Crystal record: WCu2Al (Fm-3m)

This crystal was built from WRu2Al (Fm-3m; itself made from NbRu2Al by substitution) by replacing Ru by Cu.

How was it computed?
Structure relaxed by PBEsol in the program GPAW. Relaxed separately: the machine-learned potential MACE-MPA-0 and PBE (VASP).

Computing times, on virtual CPUs of a shared server
Method | k-points | One run
PBEsol (GPAW) | 11×11×11 | 2.2 min on 2 CPUs
PBE (VASP) | 11×11×11 | not given
MACE-MPA-0 | n/a | under 1 s on 1 CPU
One run is the wall time to compute the 4-atom cell from scratch, at fixed geometry with those k-points, plus any analysis of its bands, orbitals and charges, which differs between methods.

The density of states is a broadened average over interpolated bands, and can be 20% or more from the value at the Fermi level itself. The Fermi velocity is from interpolated bands, which at times puts it 10 to 20% too low. The spins were started parallel, and another order may lie lower.

What does the calculation predict?
Property | PBEsol | MACE-MPA-0 | PBE
Formation energy (eV/atom) | 0.308 | 0.246 | n/a
Spin moment per atom (μB) | 0.15 | n/a | 0.00
Volume per atom (Å³) | 13.28 | 13.42 | n/a
Bulk modulus (GPa) | n/a | 199 | n/a
Density of states at E_F (states/eV per atom) | 1.01 | n/a | 1.15
Mean Fermi velocity (10⁵ m/s) | 2.6 | n/a | 2.5

It has no band gap in PBEsol, and the states at the Fermi level are mainly W d and Cu d. In Quantum ESPRESSO, PBEsol converged to another spin state.

What is known of its stability?
At 0 K, MACE-MPA-0 finds it unstable, with imaginary vibration in a supercell of 32 atoms (down to 45i cm⁻¹). In PBEsol it is unstable against its elements.

Where are the atoms?
The crystal is cubic (Fm-3m). Its primitive cell in extended XYZ format, in Å:
4
Lattice="0 2.9836 2.9836 2.9836 0 2.9836 2.9836 2.9836 0" pbc="T T T"
Al 0 0 0
Cu 1.492 1.492 1.492
Cu 4.475 4.475 4.475
W 2.984 2.984 2.984